Ta3AlC (Pm-3m)

This crystal was derived from Ti3AlC (Pm-3m) by replacing Ti by Ta.

Method
Our DFT code relaxed the cell in r2SCAN, with our DFT code's soft PAW datasets, plane waves to 500 eV, Gaussian smearing of 0.1 eV. A copy was also relaxed with PBEsol (our DFT code).

Computing times, on virtual CPUs of a shared Intel Xeon (Granite Rapids) server
Method | k-points | One run
r2SCAN (our DFT code) | 9×9×9 | 21 s on 1 CPU
r2SCAN (VASP) | 9×9×9 | not given
PBEsol (our DFT code) | 9×9×9 | 12 s on 1 CPU
LAK (VASP) | 9×9×9 | not given
One run is the wall time to compute the 5-atom cell from scratch, at fixed geometry with those k-points, plus any analysis of its bands, orbitals and charges, which differs between methods.

A machine-learned potential finds that this structure, once disturbed, distorts and gains at least 167 meV per atom. The formation energy's elemental references include diamond-cubic C. The plasma energy is the unscreened one, from the bands' slopes on the Fermi surface, which was sampled on a fine grid of its own, and not on the k-mesh. It is not the plasmon's energy, which is shifted by transitions between bands. Among metals that have been measured, Drude fits to optical data mostly come within 10% of such values for simple and noble metals. They are up to about 40% lower for transition metals and their compounds, and lower still for strongly correlated ones. Spin-orbit coupling can matter with Ta: in tests on metals with 5d elements, it lowered the plasma energy by 5% typically and 17% at most. The product ρλ of resistivity and mean free path follows from the Fermi surface alone, which was sampled on a fine grid of its own, and not on the k-mesh. It assumes one mean free path λ for all electrons, and gives neither ρ nor λ by itself. The smaller it is, the less resistivity a thin film's or wire's surfaces add. As a guide to real films it is rough: among metals that have been measured, fits to resistivity against thickness match it for some, and are larger for most, at times tenfold. Spin-orbit coupling can matter with Ta: in tests on W and Pt, it raised ρλ by 10 to 25%.

Structure
The crystal is cubic, Pm-3m (No. 221), with a = 4.269 Å. Its sites are C 1b (1/2, 1/2, 1/2); Al 1a (0, 0, 0); Ta 3c (0, 1/2, 1/2).

Properties
Property | Method and value
Formation energy (eV/atom) | r2SCAN gives −0.161, PBEsol gives −0.143
Volume per atom (Å³) | r2SCAN gives 15.56, PBEsol gives 15.36
Drude plasma energy (mean over directions), in eV | PBEsol gives 4.09
Resistivity times mean free path, ρλ (mean over directions), in 10⁻¹⁶ Ω m² | PBEsol gives 8.7

It has no band gap in r2SCAN, and the states at the Fermi level are mainly Ta d. The machine-learned potential SevenNet-l3i5 disagrees on the formation energy, giving −0.359 eV/atom.

Stability
At 0 K, PBEsol finds no imaginary vibration at the zone centre, though the machine-learned potential SevenNet-l3i5 finds it unstable, with imaginary vibration in a supercell of 40 atoms (down to 46i cm⁻¹).